Crystal record: RbPF6 (R-3)

RbPF6 was built from RbAsF6 (R-3) by replacing As by P.

We optimised the atoms and lattice with plane-wave r2SCAN in our DFT code, keeping the symmetry. We then ran G0W0@PBE (VASP) on the result. For comparison we relaxed it with PBEsol (our DFT code).

Computing times, on virtual CPUs of a shared Intel Xeon (Granite Rapids) server
Method | k-points | One run
r2SCAN (our DFT code) | 5×5×5 | 24 s on 1 CPU
PBEsol (our DFT code) | 5×5×5 | 17 s on 1 CPU
r2SCAN+D4 (our DFT code) | 5×5×5 | 13 s on 1 CPU
HSE06@PBE (GPAW) | 3×3×3 | not given
G0W0@PBE (VASP) | 2×2×2 | not given
One run is the wall time to compute the 8-atom cell from scratch, at fixed geometry with those k-points, plus any analysis of its bands, orbitals and charges, which differs between methods.

The G0W0@PBE gap is rough, as its k-mesh is coarse. The formation energy's elemental references include orthorhombic P.

The crystal is trigonal (R-3). Its primitive cell in POSCAR format:
RbPF6
1.0
3.6517 2.1083 2.4547
-3.6517 2.1083 2.4547
0 -4.2167 2.4547
F P Rb
6 1 1
Direct
0.0757 0.731 0.811
0.811 0.0757 0.731
0.269 0.189 0.9243
0.189 0.9243 0.269
0.9243 0.269 0.189
0.731 0.811 0.0757
0 0 0
0.5 0.5 0.5

P has 6 F at 1.62 Å.

At 0 K, r2SCAN finds no imaginary vibration at the zone centre.

Property | Method and value
Band gap (eV) | r2SCAN gives 8.57, G0W0@PBE gives 12.20, PBEsol gives 7.26
Formation energy (eV/atom) | r2SCAN gives −3.031, PBEsol gives −2.857
Volume per atom (Å³) | r2SCAN gives 14.17, PBEsol gives 14.81
Mean static permittivity | r2SCAN gives 4.5, PBEsol gives 5.6
Bulk modulus (GPa) | PBEsol gives 13
Harmonic-mean electron mass (m_e) | r2SCAN gives 0.572, PBEsol gives 0.585

In r2SCAN the gap is direct; the valence edge is mainly F p. In VASP, PBEsol gives a volume per atom of 14.48 Å³ (while in our DFT code it gives 14.81 Å³). Local-orbital LDA in the program CP2K disagrees on the volume per atom, giving 12.90 Å³.